Computed properties of TiMnRhSi (F-43m)

This crystal was built from TiMnRhGe (F-43m) by replacing Ge by Si.

How was it computed?
The geometry is from r2SCAN (our DFT code, 500 eV cutoff) under symmetry constraints. Values from the hybrid HSE06 (our DFT code) and PBEsol (our DFT code) follow a separate relaxation.

Computing times, on virtual CPUs of a shared AMD EPYC server
Method | k-points | One run
r2SCAN (our DFT code) | 12×12×12 | 23 s on 1 CPU
r2SCAN (VASP) | 12×12×12 | not given
PBEsol (our DFT code) | 12×12×12 | 20 s on 1 CPU
SCAN (VASP) | 12×12×12 | not given
HSE06 (our DFT code) | 11×11×11 | 30 s on 6 CPUs
HISS (our DFT code) | 11×11×11 | 33 s on 6 CPUs
RPA@r2SCAN (VASP) | n/a | not given
One run is the wall time to compute the 4-atom cell from scratch, at fixed geometry with those k-points, plus any analysis of its bands, orbitals and charges, which differs between methods. The RPA's time for a cell covers about twenty starts of its program, on the primitive cell and several k-meshes, which count as one run.

The properties listed below are for a state with no moment on Mn. The formation energy's elemental references include antiferromagnetic fcc Mn.

What does the calculation predict?
Band gap (eV): r2SCAN gives 0.62, HSE06 gives 1.34, PBEsol gives 0.30
Formation energy (eV/atom): r2SCAN gives −0.732, HSE06 gives −0.615, PBEsol gives −0.810
Volume per atom (Å³): r2SCAN gives 12.55, HSE06 gives 12.46, PBEsol gives 12.38
Bulk modulus (GPa): HSE06 gives 243, PBEsol gives 242
Harmonic-mean electron mass (m_e): r2SCAN gives 0.564, HSE06 gives 0.528, PBEsol gives 0.544
Harmonic-mean hole mass (m_e): r2SCAN gives 0.40, HSE06 gives 0.40, PBEsol gives 0.32

In r2SCAN the gap is indirect; the valence edge is mainly Mn d and Ti d; the conduction edge is mainly Ti d. The hybrid HISS in our DFT code disagrees on the harmonic-mean electron mass, giving 4.182 m_e.

What is known of its stability?
At 0 K, r2SCAN finds no imaginary vibration at the zone centre. The RPA's numerical error is about 5 meV per atom in a crystal with a clear gap and 15 in one without, or at times three times that, so it doesn't resolve smaller differences. Its formation energies count from magnetic elements whose own energies can be 0.1 to 0.2 eV per atom off. In RPA@r2SCAN (VASP), at the r2SCAN geometry, this crystal's formation energy from the elements is −0.732 eV/atom.

Where are the atoms?
Cubic, F-43m (No. 216), with a = 5.856 Å
Ti 4a (0, 0, 0)
Mn 4c (1/4, 1/4, 1/4)
Si 4b (0, 0, 1/2)
Rh 4d (1/4, 1/4, 3/4)